Relaxed structures: Zr2CN

In Zr2CN, every Zr atom was replaced by Ti or Hf. Each began in the structure of Zr2CN, and the atoms and the lattice relaxed within its symmetry.

Zr2CN (Pnnm), relaxed in GAM (VASP):
{"group": "Pnnm", "cell": {"a": 5.56, "b": 5.613, "c": 3.24}, "sites": [["C", "2a", 0, 0, 0], ["N", "2d", 0, 0.5, 0.5], ["Zr", "4g", 0.2455, 0.1686, 0.5]]}

Zr2CN (Pnnm), relaxed in LDA (VASP):
{"group": "Pnnm", "cell": {"a": 5.477, "b": 5.531, "c": 3.194}, "sites": [["C", "2a", 0, 0, 0], ["N", "2d", 0, 0.5, 0.5], ["Zr", "4g", 0.2484, 0.1678, 0.5]]}

Zr2CN (Pnnm), relaxed in r2SCAN+SOC (our DFT code):
{"group": "Pnnm", "cell": {"a": 5.561, "b": 5.596, "c": 3.232}, "sites": [["C", "2a", 0, 0, 0], ["N", "2d", 0, 0.5, 0.5], ["Zr", "4g", 0.2473, 0.1676, 0.5]]}

Zr2CN (Pnnm), relaxed in HSE06 (our DFT code):
{"group": "Pnnm", "cell": {"a": 5.533, "b": 5.57, "c": 3.218}, "sites": [["C", "2a", 0, 0, 0], ["N", "2d", 0, 0.5, 0.5], ["Zr", "4g", 0.2474, 0.1676, 0.5]]}

Zr2CN (Pnnm), relaxed in HSEsol (our DFT code):
{"group": "Pnnm", "cell": {"a": 5.501, "b": 5.539, "c": 3.2}, "sites": [["C", "2a", 0, 0, 0], ["N", "2d", 0, 0.5, 0.5], ["Zr", "4g", 0.2479, 0.1674, 0.5]]}

Zr2CN (Pnnm), relaxed in WC (SIESTA):
{"group": "Pnnm", "cell": {"a": 5.524, "b": 5.576, "c": 3.221}, "sites": [["C", "2a", 0, 0, 0], ["N", "2d", 0, 0.5, 0.5], ["Zr", "4g", 0.2474, 0.168, 0.5]]}

Ti2CN (Pnnm), relaxed in r2SCAN (our DFT code):
{"group": "Pnnm", "cell": {"a": 5.126, "b": 5.166, "c": 2.977}, "sites": [["C", "2a", 0, 0, 0], ["N", "2d", 0, 0.5, 0.5], ["Ti", "4g", 0.246, 0.1684, 0.5]]}

Ti2CN (Pnnm), relaxed in PBEsol (our DFT code):
{"group": "Pnnm", "cell": {"a": 5.066, "b": 5.141, "c": 2.962}, "sites": [["C", "2a", 0, 0, 0], ["N", "2d", 0, 0.5, 0.5], ["Ti", "4g", 0.2466, 0.1692, 0.5]]}

Ti2CN (Pnnm), relaxed in LDA (VASP):
{"group": "Pnnm", "cell": {"a": 5.03, "b": 5.107, "c": 2.942}, "sites": [["C", "2a", 0, 0, 0], ["N", "2d", 0, 0.5, 0.5], ["Ti", "4g", 0.2471, 0.1692, 0.5]]}

Ti2CN (Pnnm), relaxed in r2SCAN+SOC (our DFT code):
{"group": "Pnnm", "cell": {"a": 5.126, "b": 5.166, "c": 2.977}, "sites": [["C", "2a", 0, 0, 0], ["N", "2d", 0, 0.5, 0.5], ["Ti", "4g", 0.2459, 0.1685, 0.5]]}

Ti2CN (Pnnm), relaxed in HSE06 (our DFT code):
{"group": "Pnnm", "cell": {"a": 5.101, "b": 5.135, "c": 2.96}, "sites": [["C", "2a", 0, 0, 0], ["N", "2d", 0, 0.5, 0.5], ["Ti", "4g", 0.2453, 0.1686, 0.5]]}

Ti2CN (Pnnm), relaxed in HSEsol (our DFT code):
{"group": "Pnnm", "cell": {"a": 5.065, "b": 5.104, "c": 2.941}, "sites": [["C", "2a", 0, 0, 0], ["N", "2d", 0, 0.5, 0.5], ["Ti", "4g", 0.2461, 0.1685, 0.5]]}

Ti2CN (Pnnm), relaxed in WC (SIESTA):
{"group": "Pnnm", "cell": {"a": 5.086, "b": 5.161, "c": 2.974}, "sites": [["C", "2a", 0, 0, 0], ["N", "2d", 0, 0.5, 0.5], ["Ti", "4g", 0.2462, 0.1692, 0.5]]}

Hf2CN (Pnnm), relaxed in r2SCAN (our DFT code):
{"group": "Pnnm", "cell": {"a": 5.498, "b": 5.514, "c": 3.189}, "sites": [["C", "2a", 0, 0, 0], ["Hf", "4g", 0.2459, 0.1677, 0.5], ["N", "2d", 0, 0.5, 0.5]]}

Hf2CN (Pnnm), relaxed in PBEsol (our DFT code):
{"group": "Pnnm", "cell": {"a": 5.452, "b": 5.487, "c": 3.172}, "sites": [["C", "2a", 0, 0, 0], ["Hf", "4g", 0.2468, 0.1678, 0.5], ["N", "2d", 0, 0.5, 0.5]]}

Hf2CN (Pnnm), relaxed in GAM (VASP):
{"group": "Pnnm", "cell": {"a": 5.495, "b": 5.518, "c": 3.19}, "sites": [["C", "2a", 0, 0, 0], ["Hf", "4g", 0.2448, 0.1684, 0.5], ["N", "2d", 0, 0.5, 0.5]]}

Hf2CN (Pnnm), relaxed in LDA (VASP):
{"group": "Pnnm", "cell": {"a": 5.412, "b": 5.444, "c": 3.146}, "sites": [["C", "2a", 0, 0, 0], ["Hf", "4g", 0.2475, 0.1677, 0.5], ["N", "2d", 0, 0.5, 0.5]]}

Hf2CN (Pnnm), relaxed in r2SCAN+SOC (our DFT code):
{"group": "Pnnm", "cell": {"a": 5.495, "b": 5.51, "c": 3.186}, "sites": [["C", "2a", 0, 0, 0], ["Hf", "4g", 0.2458, 0.1677, 0.5], ["N", "2d", 0, 0.5, 0.5]]}

Hf2CN (Pnnm), relaxed in HSE06 (our DFT code):
{"group": "Pnnm", "cell": {"a": 5.494, "b": 5.511, "c": 3.189}, "sites": [["C", "2a", 0, 0, 0], ["Hf", "4g", 0.246, 0.1678, 0.5], ["N", "2d", 0, 0.5, 0.5]]}

Hf2CN (Pnnm), relaxed in HSEsol (our DFT code):
{"group": "Pnnm", "cell": {"a": 5.457, "b": 5.476, "c": 3.168}, "sites": [["C", "2a", 0, 0, 0], ["Hf", "4g", 0.2465, 0.1677, 0.5], ["N", "2d", 0, 0.5, 0.5]]}

Hf2CN (Pnnm), relaxed in WC (SIESTA):
{"group": "Pnnm", "cell": {"a": 5.467, "b": 5.493, "c": 3.176}, "sites": [["C", "2a", 0, 0, 0], ["Hf", "4g", 0.246, 0.1682, 0.5], ["N", "2d", 0, 0.5, 0.5]]}

Ti2CN (Pnnm), held on the lattice of Zr2CN, relaxed in r2SCAN (our DFT code):
{"group": "Pnnm", "cell": {"a": 5.561, "b": 5.597, "c": 3.232}, "sites": [["C", "2a", 0, 0, 0], ["N", "2d", 0, 0.5, 0.5], ["Ti", "4g", 0.1926, 0.1999, 0.5]]}

Ti2CN (Pnnm), held on the lattice of Zr2CN, relaxed in PBEsol (our DFT code):
{"group": "Pnnm", "cell": {"a": 5.502, "b": 5.559, "c": 3.21}, "sites": [["C", "2a", 0, 0, 0], ["N", "2d", 0, 0.5, 0.5], ["Ti", "4g", 0.1996, 0.1971, 0.5]]}

Ti2CN (Pnnm), held on the lattice of Zr2CN, relaxed in LDA (VASP):
{"group": "Pnnm", "cell": {"a": 5.477, "b": 5.531, "c": 3.194}, "sites": [["C", "2a", 0, 0, 0], ["N", "2d", 0, 0.5, 0.5], ["Ti", "4g", 0.2009, 0.1965, 0.5]]}

Ti2CN (Pnnm), held on the lattice of Zr2CN, relaxed in r2SCAN+SOC (our DFT code):
{"group": "Pnnm", "cell": {"a": 5.561, "b": 5.596, "c": 3.232}, "sites": [["C", "2a", 0, 0, 0], ["N", "2d", 0, 0.5, 0.5], ["Ti", "4g", 0.1926, 0.1999, 0.5]]}

Ti2CN (Pnnm), held on the lattice of Zr2CN, relaxed in HSE06 (our DFT code):
{"group": "Pnnm", "cell": {"a": 5.533, "b": 5.569, "c": 3.218}, "sites": [["C", "2a", 0, 0, 0], ["N", "2d", 0, 0.5, 0.5], ["Ti", "4g", 0.1909, 0.2007, 0.5]]}

Ti2CN (Pnnm), held on the lattice of Zr2CN, relaxed in HSEsol (our DFT code):
{"group": "Pnnm", "cell": {"a": 5.501, "b": 5.539, "c": 3.2}, "sites": [["C", "2a", 0, 0, 0], ["N", "2d", 0, 0.5, 0.5], ["Ti", "4g", 0.1934, 0.1996, 0.5]]}

Ti2CN (Pnnm), held on the lattice of Zr2CN, relaxed in WC (SIESTA):
{"group": "Pnnm", "cell": {"a": 5.524, "b": 5.576, "c": 3.221}, "sites": [["C", "2a", 0, 0, 0], ["N", "2d", 0, 0.5, 0.5], ["Ti", "4g", 0.1992, 0.197, 0.5]]}
